Relaxed structures: Sc5In2AlN8

One point defect at a time was put into Sc5In2AlN8: Sc vacancy (site 1 of 4); Sc vacancy (site 4 of 4); Al-on-In antisite. The perfect cell has 48 atoms. Its lattice was held, and the atoms relaxed.

Sc5In2AlN8 (C222), relaxed in r2SCAN:
{"group": "C222", "cell": {"a": 6.364, "b": 8.963, "c": 6.37}, "sites": [["Al", "2b", 0, 0.5, 0], ["In", "4k", 0.25, 0.25, 0.249], ["N", "4g", 0, 0.2627, 0], ["N", "4h", 0, 0.2488, 0.5], ["N", "8l", 0.2459, 0.493, 0.7569], ["Sc", "2a", 0, 0, 0], ["Sc", "2c", 0, 0.5, 0.5], ["Sc", "2d", 0, 0, 0.5], ["Sc", "4k", 0.25, 0.25, 0.7537]]}

Sc5In2AlN8 (C222), relaxed in PBEsol:
{"group": "C222", "cell": {"a": 6.336, "b": 8.925, "c": 6.341}, "sites": [["Al", "2b", 0, 0.5, 0], ["In", "4k", 0.25, 0.25, 0.2492], ["N", "4g", 0, 0.2621, 0], ["N", "4h", 0, 0.2491, 0.5], ["N", "8l", 0.2464, 0.4922, 0.7562], ["Sc", "2a", 0, 0, 0], ["Sc", "2c", 0, 0.5, 0.5], ["Sc", "2d", 0, 0, 0.5], ["Sc", "4k", 0.25, 0.25, 0.7532]]}

Sc5In2AlN8 (C222), relaxed in r2SCAN+rVV10:
{"group": "C222", "cell": {"a": 6.352, "b": 8.947, "c": 6.357}, "sites": [["Al", "2b", 0, 0.5, 0], ["In", "4k", 0.25, 0.25, 0.249], ["N", "4g", 0, 0.2625, 0], ["N", "4h", 0, 0.2488, 0.5], ["N", "8l", 0.2458, 0.493, 0.7569], ["Sc", "2a", 0, 0, 0], ["Sc", "2c", 0, 0.5, 0.5], ["Sc", "2d", 0, 0, 0.5], ["Sc", "4k", 0.25, 0.25, 0.7536]]}

A neutral Sc vacancy (site 1 of 4) in Sc5In2AlN8 (C222), 48-atom cell, spin-polarized, relaxed in r2SCAN:
47
Lattice="3.1821 -4.4816 6.3697 3.1821 4.4816 6.3697 -6.3643 0 6.3697" pbc="T T T"
Sc 0 0.01 3.185
Sc -3.221 0.003 3.261
Sc 1.589 -2.23 4.778
N 1.612 -0.064 4.782
N -1.426 0.059 4.801
In 1.587 2.23 4.772
Al -6.244 -0.001 6.32
N 0.002 -2.123 6.382
Al -0.12 -0.001 6.419
N 0.001 2.129 6.387
Sc -1.631 -2.209 7.904
N -4.938 0.059 7.939
N 1.581 0.062 7.928
In -1.628 2.191 7.93
In 1.595 -2.252 7.968
N -1.436 -0.062 7.993
Sc 1.593 2.252 7.962
N 1.57 4.418 7.957
N -3.184 -2.22 9.521
Sc -3.144 0.003 9.478
N -3.2 2.218 9.516
N 0.018 -2.264 9.593
N 3.182 -2.233 9.555
Sc 0.019 -0.003 9.586
Sc 3.182 -0.006 9.555
N 3.182 2.234 9.555
N 0.002 2.262 9.588
N -1.604 0.056 11.145
In -1.554 -2.291 11.179
Sc 1.555 -2.273 11.232
N 1.613 -0.058 11.175
N 4.784 0.062 11.181
Sc -1.552 2.272 11.205
In 1.556 2.3 11.202
N -3.183 -2.352 12.722
N 0 -1.922 12.739
Sc -3.194 0.002 12.712
Al 0 -0.004 12.739
N 0 1.909 12.739
N -3.184 2.359 12.727
Sc 3.194 0.002 12.767
Sc -1.555 -2.273 14.247
N -1.613 -0.058 14.304
N 1.604 0.056 14.334
In -1.556 2.3 14.277
Sc -0.019 -0.003 15.893
N 1.436 -0.062 17.486

A neutral Sc vacancy (site 1 of 4) in Sc5In2AlN8 (C222), 48-atom cell, spin-polarized, relaxed in PBEsol (doubtful):
47
Lattice="3.1682 -4.4623 6.3408 3.1682 4.4623 6.3408 -6.3364 0 6.3408" pbc="T T T"
Sc 0 0.01 3.17
Sc -3.204 0.005 3.254
In 1.581 2.222 4.749
Sc 1.582 -2.223 4.753
N 1.593 -0.071 4.774
N -1.431 0.071 4.764
Al -6.239 -0.001 6.305
N 0.004 -2.121 6.352
Al -0.098 -0.001 6.376
N 0.002 2.127 6.357
Sc -1.621 -2.2 7.869
In 1.587 -2.24 7.933
N -4.906 0.071 7.917
N 1.576 0.071 7.897
In -1.62 2.176 7.895
Sc 1.586 2.239 7.929
N 1.575 4.391 7.908
N -1.434 -0.072 7.963
Sc -3.132 0.005 9.428
N 0.019 -2.252 9.547
N -3.169 -2.212 9.482
N 3.168 -2.222 9.511
Sc 0.02 -0.005 9.545
Sc 3.168 -0.009 9.511
N -3.187 2.21 9.475
N 3.168 2.227 9.511
N 0.001 2.25 9.54
In -1.549 -2.286 11.127
N 1.609 -0.067 11.119
N -1.601 0.065 11.093
N 4.76 0.071 11.125
In 1.548 2.297 11.15
Sc 1.547 -2.266 11.18
Sc -1.547 2.262 11.153
N -3.17 -2.335 12.665
N 0 -1.924 12.682
Sc -3.176 0.001 12.655
Al 0 -0.004 12.682
Sc 3.176 0.001 12.708
N 0 1.908 12.682
N -3.172 2.342 12.67
Sc -1.547 -2.266 14.183
N -1.609 -0.067 14.244
In -1.548 2.297 14.214
N 1.601 0.065 14.27
Sc -0.02 -0.005 15.818
N 1.434 -0.072 17.4

A neutral Sc vacancy (site 1 of 4) in Sc5In2AlN8 (C222), 48-atom cell, spin-polarized, relaxed in r2SCAN+rVV10:
47
Lattice="3.1759 -4.4736 6.3566 3.1759 4.4736 6.3566 -6.3518 0 6.3566" pbc="T T T"
Sc 0 0.01 3.178
Sc -3.213 0.004 3.26
Sc 1.587 -2.227 4.768
N 1.603 -0.064 4.776
N -1.429 0.06 4.789
In 1.584 2.226 4.761
Al -6.237 -0.001 6.312
N 0.003 -2.121 6.368
Al -0.115 -0.001 6.401
N 0.001 2.127 6.373
Sc -1.627 -2.205 7.888
N -4.922 0.06 7.924
N 1.577 0.062 7.912
In -1.624 2.187 7.914
Sc 1.589 2.247 7.945
N 1.572 4.41 7.937
In 1.592 -2.247 7.952
N -1.436 -0.062 7.974
N -3.178 -2.216 9.504
N 3.176 -2.229 9.535
Sc -3.139 0.004 9.453
Sc 3.176 -0.007 9.535
N -3.193 2.215 9.499
N 3.176 2.23 9.535
N 0.017 -2.259 9.571
Sc 0.019 -0.004 9.566
N 0.002 2.257 9.566
N -1.6 0.056 11.123
In -1.552 -2.287 11.156
Sc 1.551 -2.27 11.208
N 1.609 -0.058 11.152
N 4.775 0.062 11.158
Sc -1.549 2.269 11.182
In 1.553 2.296 11.178
N -3.177 -2.346 12.697
N 0 -1.922 12.713
Sc -3.187 0.002 12.685
Al 0 -0.004 12.713
Sc 3.187 0.002 12.741
N 0 1.908 12.713
N -3.179 2.352 12.702
Sc -1.551 -2.27 14.218
In -1.553 2.296 14.248
N -1.609 -0.058 14.275
N 1.6 0.056 14.303
Sc -0.019 -0.004 15.86
N 1.436 -0.062 17.453

A neutral Sc vacancy (site 4 of 4) in Sc5In2AlN8 (C222), 48-atom cell, relaxed in r2SCAN:
47
Lattice="3.1821 -4.4816 6.3697 3.1821 4.4816 6.3697 -6.3643 0 6.3697" pbc="T T T"
Al -0.067 0.003 0.103
Sc -3.087 0 3.16
Sc 1.549 -2.198 4.773
In 1.566 2.19 4.762
N 1.652 -0.066 4.944
N -1.614 0.068 4.928
Al 0.067 0.003 6.267
N 3.178 -2.382 6.38
N -0.005 -2.106 6.362
Sc -3.182 0.01 6.37
N 0.004 2.099 6.359
N -4.75 0.068 7.811
Sc -1.599 -2.227 7.936
N 1.562 0.055 7.924
In -1.594 2.228 7.946
In 1.616 -2.292 7.977
N -1.611 -0.063 7.982
Sc 1.633 2.284 7.966
N 0.011 -2.258 9.547
Sc -0.015 -0.001 9.541
N 0.013 2.257 9.544
N -3.195 -2.224 9.565
N 3.182 -2.111 9.555
Sc -3.277 0 9.579
Sc 3.182 0.003 9.555
N 3.182 2.097 9.555
N -3.193 2.224 9.562
Sc 1.64 -2.291 11.126
In 1.623 2.306 11.12
N -1.571 4.419 11.127
In -1.588 -2.254 11.163
N 1.536 -0.062 11.195
N -1.555 0.061 11.206
N 4.802 0.055 11.185
Sc -1.583 2.254 11.174
N 0 -2.112 12.739
Al 0 -0.004 12.739
Sc 3.154 -0.003 12.711
N 0 2.13 12.739
N -3.177 2.376 12.747
Sc -3.154 -0.003 12.768
N 4.712 -0.066 14.166
N -1.536 -0.062 14.283
N 1.555 0.061 14.273
Sc -1.64 -2.291 14.353
In -1.623 2.306 14.358
Sc 0.015 -0.001 15.938

A neutral Sc vacancy (site 4 of 4) in Sc5In2AlN8 (C222), 48-atom cell, relaxed in PBEsol:
47
Lattice="3.1682 -4.4623 6.3408 3.1682 4.4623 6.3408 -6.3364 0 6.3408" pbc="T T T"
Al -0.055 0.001 0.069
Sc -3.076 0.001 3.147
In 1.556 2.173 4.739
Sc 1.541 -2.186 4.751
N 1.649 -0.075 4.913
N -1.618 0.077 4.897
N 3.164 -2.364 6.348
N -0.005 -2.107 6.337
Sc -3.168 0.007 6.341
Al 0.055 0.001 6.272
N 0.004 2.098 6.333
N -4.718 0.077 7.784
In 1.612 -2.289 7.943
Sc -1.591 -2.221 7.904
N -1.589 -0.071 7.934
N 1.556 0.064 7.891
In -1.587 2.221 7.912
Sc 1.627 2.276 7.931
N -3.179 -2.217 9.52
N 0.009 -2.246 9.505
N 3.168 -2.104 9.511
Sc -3.26 0.001 9.535
Sc -0.012 -0.001 9.498
Sc 3.168 0.003 9.511
N 3.168 2.091 9.511
N -3.177 2.216 9.517
N 0.011 2.245 9.502
Sc 1.632 -2.28 11.076
In -1.581 -2.241 11.11
N 1.534 -0.07 11.14
N -1.552 0.07 11.147
N 4.781 0.064 11.131
Sc -1.577 2.241 11.118
In 1.616 2.3 11.069
N -1.579 4.391 11.088
N 0 -2.104 12.682
Sc -3.142 -0.002 12.709
Al 0 0 12.682
Sc 3.142 -0.002 12.654
N 0 2.124 12.682
N -3.163 2.355 12.686
N 4.687 -0.075 14.109
N -1.534 -0.07 14.223
N 1.552 0.07 14.216
Sc -1.632 -2.28 14.287
In -1.616 2.3 14.294
Sc 0.012 -0.001 15.865

A neutral Sc vacancy (site 4 of 4) in Sc5In2AlN8 (C222), 48-atom cell, relaxed in r2SCAN+rVV10:
47
Lattice="3.1759 -4.4736 6.3566 3.1759 4.4736 6.3566 -6.3518 0 6.3566" pbc="T T T"
Al -0.06 0.002 0.099
Sc -3.079 0 3.155
Sc 1.546 -2.194 4.763
In 1.562 2.186 4.752
N 1.644 -0.066 4.931
N -1.609 0.068 4.915
Al 0.06 0.002 6.258
N 0.004 2.1 6.347
N 3.172 -2.374 6.366
N -0.005 -2.106 6.351
Sc -3.176 0.01 6.357
N -4.743 0.068 7.798
Sc -1.595 -2.225 7.921
N 1.56 0.056 7.909
In -1.591 2.225 7.931
In 1.614 -2.288 7.961
N -1.604 -0.063 7.96
Sc 1.63 2.28 7.95
N 0.01 -2.253 9.528
N -3.188 -2.221 9.545
N 3.176 -2.109 9.535
Sc -0.015 0 9.521
Sc 3.176 0.003 9.535
N 3.176 2.098 9.535
N -3.186 2.22 9.542
N 0.012 2.253 9.525
Sc -3.273 0 9.558
Sc 1.636 -2.287 11.103
In -1.585 -2.248 11.139
Sc -1.581 2.249 11.149
In 1.619 2.3 11.097
N -1.572 4.411 11.109
N 1.533 -0.061 11.173
N -1.554 0.061 11.18
N 4.792 0.056 11.161
N 0 -2.11 12.713
Sc -3.148 -0.002 12.741
Al 0 -0.004 12.713
Sc 3.148 -0.002 12.686
N 0 2.127 12.713
N -3.171 2.368 12.719
N 4.708 -0.066 14.139
N 1.554 0.061 14.246
Sc -1.636 -2.287 14.323
N -1.533 -0.061 14.254
In -1.619 2.3 14.329
Sc 0.015 0 15.905

A neutral Al-on-In antisite in Sc5In2AlN8 (C222), 48-atom cell, relaxed in r2SCAN:
48
Lattice="3.1821 -4.4816 6.3697 3.1821 4.4816 6.3697 -6.3643 0 6.3697" pbc="T T T"
Sc -3.181 0 3.184
Sc 0.011 0.012 3.189
Sc 1.592 -2.242 4.802
N 1.562 0.03 4.825
N -1.562 0.063 4.816
Al 1.593 2.241 4.783
Al 0.055 0.027 6.313
N 0.102 2.148 6.273
N 3.082 2.332 6.272
N 3.17 -2.362 6.374
N 0.009 -2.119 6.359
Sc -3.186 0 6.377
Sc 3.174 0.022 6.365
Sc -1.588 -2.234 7.937
N -1.576 -0.047 7.93
N -4.806 0.053 7.913
N 1.576 0.058 7.925
Sc 1.593 2.238 7.912
N 1.625 4.424 7.921
In 1.607 -2.239 7.969
In -1.591 2.235 7.957
N -0.017 2.251 9.535
N 0.012 -2.251 9.551
N -3.193 -2.232 9.569
Sc -3.201 0.015 9.578
Sc 0 0.001 9.556
Sc 3.199 -0.015 9.569
N 3.196 2.233 9.555
N 3.288 -2.231 9.66
N -3.291 2.231 9.662
In 1.587 2.241 11.15
In -1.588 -2.241 11.162
Sc 1.626 -2.243 11.172
N 1.563 -0.058 11.189
N 4.8 -0.029 11.194
N -1.558 0.058 11.196
Sc -1.628 2.243 11.167
N -1.619 4.419 11.189
Al -0.005 0 12.744
Sc 3.196 -0.025 12.726
Al 6.317 -0.027 12.702
N -0.013 2.132 12.742
N 0.017 -2.129 12.76
Sc -1.596 -2.245 14.338
N -1.567 -0.058 14.281
N 1.56 0.052 14.287
In -1.608 2.245 14.312
Sc -0.013 -0.013 15.936

A neutral Al-on-In antisite in Sc5In2AlN8 (C222), 48-atom cell, relaxed in PBEsol:
48
Lattice="3.1682 -4.4623 6.3408 3.1682 4.4623 6.3408 -6.3364 0 6.3408" pbc="T T T"
Sc -3.167 0 3.169
Sc 0.011 0.011 3.176
Sc 1.585 -2.231 4.778
N 1.561 0.024 4.796
N -1.56 0.069 4.791
Al 1.585 2.23 4.76
N 0.101 2.146 6.246
N 3.067 2.316 6.242
N 3.157 -2.346 6.345
N 0.01 -2.117 6.333
Sc -3.173 0 6.346
Al 0.048 0.026 6.293
Sc 3.159 0.02 6.335
Sc -1.581 -2.226 7.903
In 1.605 -2.229 7.941
N -1.567 -0.055 7.892
N -4.784 0.06 7.877
N 1.572 0.064 7.895
In -1.585 2.226 7.924
Sc 1.585 2.229 7.88
N 1.615 4.399 7.891
N -3.18 -2.224 9.524
N 0.012 -2.239 9.509
Sc -3.186 0.013 9.533
Sc 0.001 0.001 9.513
Sc 3.185 -0.014 9.525
N -0.017 2.239 9.492
N 3.182 2.226 9.512
N 3.276 -2.223 9.619
N -3.278 2.222 9.617
In -1.581 -2.231 11.109
Sc 1.618 -2.233 11.121
N 1.558 -0.065 11.135
N 4.774 -0.022 11.137
N -1.555 0.064 11.14
Sc -1.619 2.233 11.113
In 1.581 2.231 11.098
N -1.609 4.394 11.134
Al 6.294 -0.026 12.647
N 0.017 -2.124 12.701
Al -0.004 0 12.685
Sc 3.183 -0.022 12.669
N -0.013 2.126 12.684
N -1.564 -0.064 14.219
N 1.556 0.059 14.227
In -1.604 2.235 14.245
Sc -1.588 -2.235 14.273
Sc -0.013 -0.013 15.863

A neutral Al-on-In antisite in Sc5In2AlN8 (C222), 48-atom cell, relaxed in r2SCAN+rVV10:
48
Lattice="3.1759 -4.4736 6.3566 3.1759 4.4736 6.3566 -6.3518 0 6.3566" pbc="T T T"
Sc -3.175 0 3.178
Sc 0.011 0.012 3.182
Sc 1.589 -2.238 4.792
N 1.559 0.031 4.816
N -1.559 0.062 4.806
Al 1.59 2.237 4.772
N 0.009 -2.116 6.347
Al 0.054 0.027 6.299
N 0.101 2.146 6.261
N 3.076 2.327 6.259
N 3.164 -2.356 6.361
Sc -3.18 0 6.363
Sc 3.168 0.022 6.351
Sc -1.585 -2.23 7.92
N -1.575 -0.047 7.916
N -4.796 0.053 7.898
N 1.573 0.057 7.909
In -1.588 2.23 7.94
Sc 1.59 2.234 7.897
N 1.622 4.417 7.905
In 1.604 -2.234 7.954
N -3.187 -2.228 9.549
N 0.012 -2.247 9.532
Sc 0 0.001 9.536
Sc 3.192 -0.014 9.549
N -0.016 2.247 9.517
N 3.189 2.228 9.535
N 3.281 -2.226 9.639
Sc -3.194 0.014 9.557
N -3.284 2.226 9.641
In -1.585 -2.238 11.139
Sc 1.622 -2.239 11.149
Sc -1.623 2.239 11.144
In 1.584 2.237 11.127
N 1.56 -0.057 11.166
N 4.79 -0.03 11.171
N -1.555 0.057 11.173
N -1.615 4.412 11.165
N 0.016 -2.127 12.733
Al -0.005 0 12.717
Sc 3.189 -0.025 12.701
Al 6.306 -0.026 12.677
N -0.012 2.129 12.716
Sc -1.593 -2.241 14.308
N -1.564 -0.057 14.251
N 1.557 0.051 14.258
In -1.605 2.241 14.282
Sc -0.012 -0.013 15.902
